Relaxed structures: BaLa2Te4

In BaLa2Te4, one Te atom in 16 (next to 2 Ba and 2 La) was replaced by As, Sb or Bi. All runs used one cell of 28 atoms, in which the atoms and the lattice relaxed.

BaLa2Te4 (Cmcm), relaxed in HSE06:
{"group": "Cmcm", "cell": {"a": 4.649, "b": 15.213, "c": 15.737}, "sites": [["Ba", "4c", 0, 0.1123, 0.75], ["La", "8f", 0, 0.3657, 0.5676], ["Te", "4a", 0, 0, 0], ["Te", "4c", 0, 0.4479, 0.75], ["Te", "8f", 0, 0.2704, 0.1169]]}

BaLa2Te4 (Cmcm), relaxed in HSEsol:
{"group": "Cmcm", "cell": {"a": 4.604, "b": 15.036, "c": 15.538}, "sites": [["Ba", "4c", 0, 0.1119, 0.75], ["La", "8f", 0, 0.3654, 0.5671], ["Te", "4a", 0, 0, 0], ["Te", "4c", 0, 0.4473, 0.75], ["Te", "8f", 0, 0.2704, 0.1184]]}

As substituting for Te (next to 2 Ba and 2 La) in BaLa2Te4 (Cmcm), 1 in 16, spin-polarized, relaxed in HSE06:
28
Lattice="-2.3159 7.6109 0 9.2634 -0.0001 0 -4.6317 0 -15.663" pbc="T T T"
Te -0.004 0.029 -15.586
Te 4.635 0.026 -15.594
La 0.004 5.555 -14.608
La -4.636 5.59 -14.508
Te -2.308 3.498 -13.813
Te 2.307 3.49 -13.791
Ba -0.058 1.647 -11.747
Ba 4.69 1.669 -11.747
As -4.643 6.75 -11.747
Te 0.012 6.817 -11.747
Te -2.308 3.498 -9.681
Te 2.307 3.49 -9.704
La 4.627 5.59 -8.986
La 0.004 5.555 -8.886
Te -0.004 0.029 -7.909
Te 4.635 0.026 -7.901
La -2.324 2.046 -6.778
La 2.324 2.055 -6.796
Te 0.001 4.114 -5.991
Te 4.631 4.138 -6.034
Te 2.316 0.792 -3.925
Te 6.948 0.792 -3.907
Ba -2.316 5.891 -3.917
Ba 2.316 5.891 -3.914
Te -0.001 4.138 -1.797
Te 4.632 4.114 -1.841
La 2.308 2.046 -1.054
La 6.956 2.055 -1.035

As substituting for Te (next to 2 Ba and 2 La) in BaLa2Te4 (Cmcm), 1 in 16, spin-polarized, relaxed in PBEsol:
28
Lattice="-2.2909 7.4962 0 9.1602 -0.0011 0 -4.5801 0.0006 -15.3586" pbc="T T T"
Te -0.003 0.03 -15.279
Te 4.582 0.024 -15.289
La 0.003 5.458 -14.354
La -4.585 5.506 -14.22
Te 2.278 3.438 -13.477
Te -2.28 3.452 -13.499
Ba -0.057 1.579 -11.519
Ba 4.637 1.606 -11.519
As -4.598 6.664 -11.519
Te 0.017 6.669 -11.519
Te 2.278 3.438 -9.561
Te -2.28 3.452 -9.539
La 4.575 5.504 -8.818
La 0.003 5.458 -8.684
Te -0.003 0.03 -7.759
Te 4.582 0.024 -7.749
La -2.301 2.025 -6.675
La 2.3 2.032 -6.688
Te 4.58 4.081 -5.891
Te 0 4.036 -5.823
Te 2.291 0.81 -3.847
Te 6.871 0.81 -3.832
Ba -2.29 5.824 -3.84
Ba 2.29 5.823 -3.839
Te 4.58 4.036 -1.857
Te 0 4.081 -1.788
La 2.279 2.025 -1.005
La 6.88 2.031 -0.991

As substituting for Te (next to 2 Ba and 2 La) in BaLa2Te4 (Cmcm), 1 in 16, spin-polarized, relaxed in r2SCAN:
28
Lattice="-2.3248 7.6401 0 9.2979 -0.0005 0 -4.6489 0.0002 -15.6832" pbc="T T T"
Te -0.003 0.026 -15.611
Te 4.652 0.025 -15.613
La 0.004 5.575 -14.629
La -4.653 5.614 -14.522
Te -2.317 3.512 -13.831
Te 2.316 3.503 -13.809
Ba -0.06 1.652 -11.762
Ba 4.708 1.668 -11.762
As -4.658 6.788 -11.762
Te 0.007 6.838 -11.762
Te -2.317 3.512 -9.694
Te 2.316 3.503 -9.716
La 4.645 5.613 -9.003
La 0.004 5.575 -8.896
Te -0.003 0.026 -7.914
Te 4.652 0.025 -7.912
La -2.333 2.055 -6.788
La 2.333 2.063 -6.805
Te 0.001 4.129 -5.998
Te 4.648 4.156 -6.046
Te 2.325 0.797 -3.929
Te 6.974 0.797 -3.912
Ba -2.325 5.913 -3.924
Ba 2.324 5.913 -3.918
Te 4.65 4.129 -1.843
Te -0.001 4.156 -1.796
La 2.316 2.055 -1.053
La 6.982 2.062 -1.036

As substituting for Te (next to 2 Ba and 2 La) in BaLa2Te4 (Cmcm), 1 in 16, spin-polarized, relaxed in HSEsol:
28
Lattice="-2.2931 7.5206 0 9.1721 -0.0001 0 -4.5861 0.0001 -15.4717" pbc="T T T"
Te -0.004 0.031 -15.389
Te 4.589 0.023 -15.408
La 0.005 5.485 -14.437
La -4.591 5.519 -14.337
Te 2.284 3.445 -13.601
Te -2.284 3.457 -13.624
Ba -0.057 1.615 -11.604
Ba 4.644 1.646 -11.604
As -4.605 6.668 -11.604
Te 0.019 6.728 -11.604
Te 2.284 3.445 -9.607
Te -2.284 3.457 -9.584
La 4.581 5.519 -8.87
La 0.005 5.485 -8.77
Te -0.004 0.031 -7.819
Te 4.589 0.023 -7.799
La -2.301 2.026 -6.704
La 2.301 2.034 -6.72
Te 0 4.065 -5.895
Te 4.586 4.092 -5.942
Te 2.293 0.792 -3.876
Te 6.879 0.792 -3.86
Ba -2.293 5.827 -3.867
Ba 2.293 5.827 -3.869
Te 0 4.092 -1.794
Te 4.586 4.065 -1.841
La 2.285 2.026 -1.032
La 6.887 2.034 -1.016

Sb substituting for Te (next to 2 Ba and 2 La) in BaLa2Te4 (Cmcm), 1 in 16, spin-polarized, relaxed in HSE06:
28
Lattice="-2.3165 7.6047 0 9.2694 0.001 0 -4.6347 -0.0005 -15.8434" pbc="T T T"
Te 0.002 0.013 -15.821
La -4.641 5.547 -14.861
La 0.011 5.578 -14.767
Te -2.301 3.502 -14.017
Te 2.304 3.481 -14.016
Ba -0.029 1.703 -11.883
Ba 4.663 1.859 -11.883
Sb -4.708 6.632 -11.883
Te 0.076 6.861 -11.883
Te -2.301 3.502 -9.748
Te 2.304 3.481 -9.749
La 0.011 5.578 -8.998
La 4.629 5.548 -8.904
Te 0.002 0.013 -7.944
Te 2.315 7.594 -7.859
La -2.31 2.041 -6.838
La 2.31 2.042 -6.831
Te -0.004 4.135 -6.082
Te 4.639 4.079 -6.014
Te 2.316 0.797 -3.957
Te 6.951 0.797 -3.965
Ba 2.317 5.897 -3.987
Ba -2.318 5.897 -3.935
Te 0.004 4.078 -1.907
Te 4.63 4.135 -1.84
La 2.325 2.042 -1.084
La 6.945 2.042 -1.091
Te -2.319 7.594 -0.062

Sb substituting for Te (next to 2 Ba and 2 La) in BaLa2Te4 (Cmcm), 1 in 16, spin-polarized, relaxed in PBEsol:
28
Lattice="-2.2911 7.4793 0 9.1644 0 0 -4.5822 0 -15.5614" pbc="T T T"
Te 0.003 0.051 -15.444
La -4.589 5.447 -14.617
La 0.02 5.48 -14.525
Te 2.272 3.421 -13.721
Te -2.266 3.461 -13.721
Ba -0.037 1.577 -11.671
Ba 4.613 1.849 -11.671
Sb -4.789 6.463 -11.671
Te 0.167 6.717 -11.671
Te 2.272 3.421 -9.621
Te -2.266 3.461 -9.621
La 0.02 5.48 -8.817
La 4.575 5.447 -8.725
Te 0.003 0.051 -7.898
Te 2.29 7.444 -7.652
La -2.282 2.017 -6.745
La 2.286 2.019 -6.733
Te 4.593 4.005 -5.866
Te -0.011 4.065 -5.931
Te 2.291 0.82 -3.884
Te 6.873 0.82 -3.896
Ba 2.29 5.822 -3.948
Ba -2.292 5.822 -3.833
Te 0.011 4.005 -1.915
Te 4.571 4.065 -1.849
La 2.3 2.017 -1.036
La 6.868 2.019 -1.048
Te -2.292 7.444 -0.129

Sb substituting for Te (next to 2 Ba and 2 La) in BaLa2Te4 (Cmcm), 1 in 16, spin-polarized, relaxed in r2SCAN:
28
Lattice="-2.3263 7.6357 0 9.3064 0.0004 0 -4.6532 -0.0002 -15.8606" pbc="T T T"
Te 0.003 0.009 -15.847
La -4.659 5.571 -14.873
La 0.009 5.599 -14.787
Te -2.312 3.517 -14.03
Te 2.313 3.496 -14.028
Ba -0.028 1.716 -11.895
Ba 4.68 1.849 -11.895
Sb -4.715 6.675 -11.895
Te 0.063 6.879 -11.895
Te -2.312 3.517 -9.761
Te 2.313 3.496 -9.763
La 0.009 5.599 -9.004
La 4.647 5.571 -8.918
Te 0.003 0.009 -7.944
Te 2.324 7.629 -7.879
La -2.32 2.05 -6.847
La 2.32 2.05 -6.841
Te -0.004 4.149 -6.085
Te 4.656 4.098 -6.024
Te 2.326 0.803 -3.961
Te 6.979 0.803 -3.969
Ba 2.326 5.921 -3.984
Ba -2.327 5.92 -3.946
Te 0.003 4.098 -1.906
Te 4.65 4.149 -1.845
La 6.973 2.05 -1.089
La 2.333 2.05 -1.083
Te -2.329 7.629 -0.052

Sb substituting for Te (next to 2 Ba and 2 La) in BaLa2Te4 (Cmcm), 1 in 16, spin-polarized, relaxed in HSEsol:
28
Lattice="-2.2938 7.5145 0 9.1766 0.0005 0 -4.5883 -0.0002 -15.6484" pbc="T T T"
Te 0.001 0.023 -15.601
La -4.595 5.477 -14.689
La 0.013 5.509 -14.592
Te 2.279 3.436 -13.82
Te -2.277 3.464 -13.824
Ba -0.034 1.658 -11.736
Ba 4.618 1.838 -11.736
Sb -4.691 6.531 -11.736
Te 0.097 6.771 -11.736
Te 2.279 3.436 -9.653
Te -2.277 3.464 -9.648
La 0.013 5.509 -8.88
La 4.582 5.478 -8.784
Te 0.001 0.023 -7.872
Te 2.293 7.498 -7.744
La -2.286 2.022 -6.762
La 2.287 2.023 -6.755
Te -0.006 4.089 -5.985
Te 4.594 4.03 -5.916
Te 2.294 0.799 -3.909
Te 6.882 0.799 -3.916
Ba -2.294 5.833 -3.88
Ba 2.294 5.833 -3.944
Te 0.005 4.03 -1.909
Te 4.583 4.09 -1.839
La 2.302 2.023 -1.062
La 6.875 2.023 -1.069
Te -2.296 7.497 -0.08

Bi substituting for Te (next to 2 Ba and 2 La) in BaLa2Te4 (Cmcm), 1 in 16, spin-polarized, relaxed in HSE06:
28
Lattice="-2.3166 7.6004 0 9.2696 0.0009 0 -4.6348 -0.0005 -15.8995" pbc="T T T"
Te 0.004 0.009 -15.894
La -4.641 5.536 -14.961
La 0.013 5.583 -14.818
Te -2.299 3.503 -14.08
Te 2.301 3.476 -14.086
Ba -0.022 1.72 -11.925
Ba 4.654 1.913 -11.925
Bi -4.729 6.578 -11.925
Te 0.09 6.87 -11.925
Te -2.299 3.503 -9.769
Te 2.301 3.476 -9.763
La 0.013 5.583 -9.031
La 4.629 5.537 -8.888
Te 0.004 0.009 -7.956
Te 2.315 7.581 -7.854
La -2.306 2.04 -6.856
La 2.307 2.037 -6.842
Te -0.005 4.14 -6.109
Te 4.64 4.064 -6.014
Te 2.317 0.799 -3.967
Te 6.951 0.8 -3.983
Ba 2.317 5.897 -4.006
Ba -2.318 5.896 -3.944
Te 0.005 4.064 -1.936
Te 4.629 4.141 -1.841
La 2.329 2.04 -1.093
La 6.941 2.038 -1.107
Te -2.32 7.581 -0.096

Bi substituting for Te (next to 2 Ba and 2 La) in BaLa2Te4 (Cmcm), 1 in 16, spin-polarized, relaxed in PBEsol:
28
Lattice="-2.2904 7.4772 0 9.1642 0.0007 0 -4.5821 -0.0004 -15.6125" pbc="T T T"
Te 0.005 0.048 -15.507
La -4.586 5.437 -14.711
La 0.024 5.486 -14.571
Te 2.27 3.415 -13.789
Te -2.263 3.463 -13.776
Ba -0.024 1.594 -11.709
Ba 4.604 1.908 -11.709
Bi -4.83 6.422 -11.709
Te 0.193 6.729 -11.709
Te 2.27 3.415 -9.63
Te -2.263 3.463 -9.643
La 0.024 5.486 -8.848
La 4.578 5.438 -8.708
Te 0.005 0.048 -7.912
Te 2.289 7.43 -7.636
La -2.278 2.015 -6.763
La 2.283 2.015 -6.741
Te -0.012 4.072 -5.957
Te 4.595 3.99 -5.864
Ba 2.29 5.823 -3.967
Te 2.29 0.822 -3.891
Te 6.872 0.822 -3.915
Ba -2.292 5.822 -3.839
Te 0.013 3.99 -1.943
Te 4.57 4.072 -1.849
La 6.865 2.015 -1.065
La 2.304 2.015 -1.043
Te -2.293 7.429 -0.17

Bi substituting for Te (next to 2 Ba and 2 La) in BaLa2Te4 (Cmcm), 1 in 16, spin-polarized, relaxed in r2SCAN:
28
Lattice="-2.326 7.6318 0 9.3056 0.0005 0 -4.6528 -0.0002 -15.9149" pbc="T T T"
La -4.659 5.56 -14.971
La 0.011 5.604 -14.836
Te -2.309 3.516 -14.091
Te 2.31 3.491 -14.095
Ba -0.02 1.736 -11.936
Ba 4.671 1.901 -11.936
Bi -4.731 6.626 -11.936
Te 0.076 6.889 -11.936
Te -2.309 3.516 -9.781
Te 2.31 3.491 -9.778
La 0.011 5.604 -9.036
La 4.646 5.56 -8.901
Te 0.004 0.004 -7.954
Te 2.322 7.617 -7.873
La -2.316 2.048 -6.865
La 2.316 2.045 -6.852
Te -0.004 4.154 -6.111
Te 4.657 4.084 -6.023
Te 2.326 0.804 -3.971
Te 6.979 0.804 -3.986
Ba -2.327 5.919 -3.956
Ba 2.326 5.92 -4.001
Te 0.004 4.084 -1.934
Te 4.648 4.154 -1.846
La 2.337 2.048 -1.092
La 6.969 2.046 -1.105
Te -2.331 7.617 -0.084
Te 4.657 0.004 -0.004

Bi substituting for Te (next to 2 Ba and 2 La) in BaLa2Te4 (Cmcm), 1 in 16, spin-polarized, relaxed in HSEsol:
28
Lattice="-2.2938 7.5102 0 9.1786 0.0011 0 -4.5893 -0.0006 -15.6984" pbc="T T T"
Te 0.003 0.02 -15.664
La -4.594 5.466 -14.78
La 0.016 5.513 -14.637
Te 2.278 3.431 -13.884
Te -2.274 3.464 -13.879
Ba -0.023 1.669 -11.774
Ba 4.612 1.895 -11.774
Bi -4.725 6.488 -11.774
Te 0.123 6.782 -11.774
Te 2.278 3.431 -9.664
Te -2.274 3.464 -9.669
La 0.016 5.513 -8.911
La 4.584 5.467 -8.768
Te 0.003 0.02 -7.884
Te 2.292 7.48 -7.725
La -2.283 2.02 -6.779
La 2.284 2.019 -6.764
Te -0.008 4.094 -6.01
Te 4.597 4.016 -5.914
Ba 2.294 5.833 -3.966
Te 2.293 0.8 -3.916
Te 6.882 0.801 -3.933
Ba -2.296 5.833 -3.883
Te 0.007 4.015 -1.935
Te 4.581 4.095 -1.84
La 2.306 2.021 -1.07
La 6.874 2.02 -1.085
Te -2.298 7.479 -0.124
